Relaxed structures: Cr2GaC

One point defect at a time was put into Cr2GaC: C vacancy; Cr vacancy; Ga vacancy. The perfect cell has 32 atoms. Its lattice was held, and the atoms relaxed.

A neutral C vacancy in Cr2GaC (P63/mmc), 32-atom cell, relaxed in PBEsol:
{"group": "P-3m1", "cell": {"a": 5.661, "c": 12.385}, "sites": [["C", "1a", 0, 0, 0], ["C", "3e", 0, 0.5, 0], ["C", "3f", 0, 0.5, 0.5], ["Cr", "2d", "1/3", "2/3", 0.5839], ["Cr", "2d", "1/3", "2/3", 0.9155], ["Cr", "6i", 0.1553, 0.3106, 0.4196], ["Cr", "6i", 0.1664, 0.3329, 0.0855], ["Ga", "2d", "1/3", "2/3", 0.2532], ["Ga", "6i", 0.1665, 0.3329, 0.7496]]}

A neutral Cr vacancy in Cr2GaC (P63/mmc), 32-atom cell, spin-polarized, relaxed in PBEsol:
{"group": "P3m1", "cell": {"a": 5.661, "c": 12.385}, "sites": [["C", "1b", "1/3", "2/3", 0.0023], ["C", "1b", "1/3", "2/3", 0.499], ["C", "3d", 0.3226, 0.1613, 0.0048], ["C", "3d", 0.3328, 0.1664, 0.4993], ["Cr", "1a", 0, 0, 0.4124], ["Cr", "1c", "2/3", "1/3", 0.5853], ["Cr", "1c", "2/3", "1/3", 0.9151], ["Cr", "3d", 0.1626, 0.3252, 0.9182], ["Cr", "3d", 0.1668, 0.3337, 0.5844], ["Cr", "3d", 0.5007, 0.0013, 0.4148], ["Cr", "3d", 0.5049, 0.0098, 0.0819], ["Ga", "1a", 0, 0, 0.7508], ["Ga", "1c", "2/3", "1/3", 0.2476], ["Ga", "3d", 0.0006, 0.5003, 0.7507], ["Ga", "3d", 0.1643, 0.3287, 0.2466]]}

A neutral Ga vacancy in Cr2GaC (P63/mmc), 32-atom cell, relaxed in PBEsol:
{"group": "P-6m2", "cell": {"a": 5.661, "c": 12.385}, "sites": [["C", "2h", "1/3", "2/3", 0.2508], ["C", "6n", 0.3329, 0.1665, 0.2516], ["Cr", "2g", 0, 0, 0.1666], ["Cr", "2i", "2/3", "1/3", 0.3355], ["Cr", "6n", 0.169, 0.3379, 0.3346], ["Cr", "6n", 0.5006, 0.0013, 0.1651], ["Ga", "1e", "2/3", "1/3", 0], ["Ga", "3j", 0.1662, 0.3325, 0], ["Ga", "3k", 0.5004, 0.0008, 0.5]]}
